Relaxed structures: HfZrO4

Films of HfZrO4 with (010) faces were cut to different thicknesses. Each has the bulk's composition, and bare surfaces. Indices refer to the conventional cell of the ordered crystal (Pc). The in-plane lattice was held at the bulk's, and all atoms relaxed.

The (010) surface of HfZrO4 (Pc), 5.0 Å film, relaxed in r2SCAN (VASP):
12
Lattice="5.2538 0 0 -0.0167 5.0689 0 0 0 17.349" pbc="T T F"
O 1.728 0.487 6.577
O 0.843 2.996 6.578
Hf 0.37 1.419 7.643
Zr 2.239 3.953 7.557
O 4.046 0.079 8.247
O 3.871 2.593 8.25
O 1.419 0.079 9.102
O 1.244 2.593 9.099
Hf 2.997 1.419 9.706
Zr 4.866 3.953 9.792
O 4.355 0.487 10.772
O 3.469 2.996 10.771

The (010) surface of HfZrO4 (Pc), 10.1 Å film, relaxed in r2SCAN (VASP):
24
Lattice="5.2538 0 0 -0.0167 5.0689 0 0 0 22.3751" pbc="T T F"
O 1.722 0.446 6.546
O 0.823 2.963 6.561
Zr 2.269 3.909 7.516
Hf 0.332 1.373 7.619
O 3.965 0.105 8.375
O 3.943 2.614 8.39
O 1.352 0.008 9.001
O 1.308 2.524 9.006
Hf 2.878 1.33 9.826
Zr 5.008 3.862 9.834
O 4.588 0.705 10.797
O 3.261 3.213 10.774
O 1.961 0.705 11.578
O 0.634 3.213 11.601
Hf 0.251 1.33 12.549
Zr 2.381 3.862 12.541
O 3.979 0.008 13.375
O 3.934 2.524 13.369
O 1.338 0.105 14
O 1.316 2.614 13.985
Hf 2.958 1.373 14.756
Zr 4.896 3.909 14.859
O 4.349 0.446 15.829
O 3.45 2.963 15.814

The (010) surface of HfZrO4 (Pc), 15.1 Å film, relaxed in r2SCAN (VASP):
36
Lattice="5.2538 0 0 -0.0167 5.0689 0 0 0 27.4012" pbc="T T F"
O 1.721 0.428 6.535
O 0.822 2.945 6.55
Zr 2.27 3.891 7.504
Hf 0.327 1.355 7.608
O 3.96 0.091 8.376
O 3.947 2.599 8.391
O 1.312 2.502 8.993
O 1.326 5.056 8.985
Hf 2.864 1.306 9.823
Zr 5.02 3.84 9.832
O 4.56 0.653 10.821
O 3.278 3.165 10.792
O 1.942 0.695 11.552
O 0.642 3.207 11.585
Hf 0.199 1.348 12.537
Zr 2.44 3.882 12.529
O 3.877 0.088 13.494
O 4.02 2.597 13.491
O 1.25 0.088 13.907
O 1.393 2.597 13.911
Hf 2.826 1.349 14.864
Zr 5.067 3.882 14.872
O 4.568 0.695 15.849
O 3.269 3.207 15.816
O 1.933 0.653 16.58
O 0.651 3.165 16.609
Hf 0.237 1.306 17.578
Zr 2.393 3.84 17.569
O 3.939 2.502 18.409
O 3.953 5.056 18.416
O 1.333 0.091 19.025
O 1.32 2.599 19.01
Hf 2.954 1.355 19.794
Zr 4.897 3.891 19.897
O 4.348 0.428 20.866
O 3.449 2.945 20.851
